Relaxed structures: Pd6Se

In Pd6Se, every Pd atom was replaced by Ni, Cu or Pt. Each began in the structure of Pd6Se, and the atoms and the lattice relaxed within its symmetry.

Ni6Se (R-3m), unstable to distortion according to a learned potential, relaxed in PBEsol (VASP):
{"group": "R-3m", "cell": {"a": 3.957, "c": 17.062}, "sites": [["Ni", "6c", 0, 0, 0.1419], ["Ni", "6c", 0, 0, 0.2885], ["Ni", "6c", 0, 0, 0.4346], ["Se", "3a", 0, 0, 0]]}

Cu6Se (R-3m), unstable to distortion according to a learned potential, relaxed in PBEsol (VASP):
{"group": "R-3m", "cell": {"a": 4.073, "c": 18.407}, "sites": [["Cu", "6c", 0, 0, 0.1454], ["Cu", "6c", 0, 0, 0.2788], ["Cu", "6c", 0, 0, 0.4359], ["Se", "3a", 0, 0, 0]]}

Pt6Se (R-3m), unstable to distortion according to a learned potential, relaxed in PBEsol (VASP):
{"group": "R-3m", "cell": {"a": 4.43, "c": 19.077}, "sites": [["Pt", "6c", 0, 0, 0.1402], ["Pt", "6c", 0, 0, 0.2907], ["Pt", "6c", 0, 0, 0.433], ["Se", "3a", 0, 0, 0]]}

Cu6Se (R-3m), held on the lattice of Pd6Se, relaxed in r2SCAN (VASP):
{"group": "R-3m", "cell": {"a": 4.433, "c": 18.983}, "sites": [["Cu", "6c", 0, 0, 0.137], ["Cu", "6c", 0, 0, 0.2645], ["Cu", "6c", 0, 0, 0.4385], ["Se", "3a", 0, 0, 0]]}

Cu6Se (R-3m), held on the lattice of Pd6Se, relaxed in PBEsol (VASP):
{"group": "R-3m", "cell": {"a": 4.384, "c": 18.798}, "sites": [["Cu", "6c", 0, 0, 0.1413], ["Cu", "6c", 0, 0, 0.2724], ["Cu", "6c", 0, 0, 0.4368], ["Se", "3a", 0, 0, 0]]}
